Relaxed structures: B13C2

In B13C2, every B atom was replaced by Ga or In. Each began in the structure of B13C2, and the atoms and the lattice relaxed within its symmetry.

B13C2 (R-3m), relaxed in BEEF-vdW (VASP):
{"group": "R-3m", "cell": {"a": 5.658, "c": 12.122}, "sites": [["B", "3a", 0, 0, 0], ["B", "18h", 0.0099, 0.505, 0.8086], ["B", "18h", 0.1056, 0.2112, 0.3867], ["C", "6c", 0, 0, 0.119]]}

Ga13C2 (R-3m), relaxed in r2SCAN (our DFT code):
{"group": "R-3m", "cell": {"a": 7.552, "c": 17.695}, "sites": [["C", "6c", 0, 0, 0.1069], ["Ga", "3a", 0, 0, 0], ["Ga", "18h", 0.0441, 0.522, 0.8079], ["Ga", "18h", 0.1033, 0.5516, 0.0557]]}

Ga13C2 (R-3m), relaxed in PBEsol (our DFT code):
{"group": "R-3m", "cell": {"a": 7.529, "c": 17.701}, "sites": [["C", "6c", 0, 0, 0.107], ["Ga", "3a", 0, 0, 0], ["Ga", "18h", 0.0446, 0.5223, 0.8082], ["Ga", "18h", 0.1029, 0.5515, 0.0557]]}

Ga13C2 (R-3m), relaxed in BEEF-vdW (VASP):
{"group": "R-3m", "cell": {"a": 7.703, "c": 18.098}, "sites": [["C", "6c", 0, 0, 0.1065], ["Ga", "3a", 0, 0, 0], ["Ga", "18h", 0.0456, 0.5228, 0.8081], ["Ga", "18h", 0.1023, 0.5512, 0.0559]]}

Ga13C2 (R-3m), relaxed in HSE06 (our DFT code):
{"group": "R-3m", "cell": {"a": 7.586, "c": 17.833}, "sites": [["C", "6c", 0, 0, 0.1062], ["Ga", "3a", 0, 0, 0], ["Ga", "18h", 0.0458, 0.5229, 0.8079], ["Ga", "18h", 0.1029, 0.5515, 0.0558]]}

In13C2 (R-3m), relaxed in PBEsol (our DFT code):
{"group": "R-3m", "cell": {"a": 8.452, "c": 20.303}, "sites": [["C", "6c", 0, 0, 0.1032], ["In", "3a", 0, 0, 0], ["In", "18h", 0.0542, 0.5271, 0.8083], ["In", "18h", 0.0979, 0.549, 0.0573]]}

In13C2 (R-3m), relaxed in BEEF-vdW (VASP):
{"group": "R-3m", "cell": {"a": 8.738, "c": 20.96}, "sites": [["C", "6c", 0, 0, 0.1022], ["In", "3a", 0, 0, 0], ["In", "18h", 0.0578, 0.5289, 0.8084], ["In", "18h", 0.0966, 0.5483, 0.0581]]}

In13C2 (R-3m), relaxed in HSE06 (our DFT code):
{"group": "R-3m", "cell": {"a": 8.513, "c": 20.404}, "sites": [["C", "6c", 0, 0, 0.1028], ["In", "3a", 0, 0, 0], ["In", "18h", 0.0553, 0.5276, 0.8079], ["In", "18h", 0.098, 0.549, 0.0574]]}
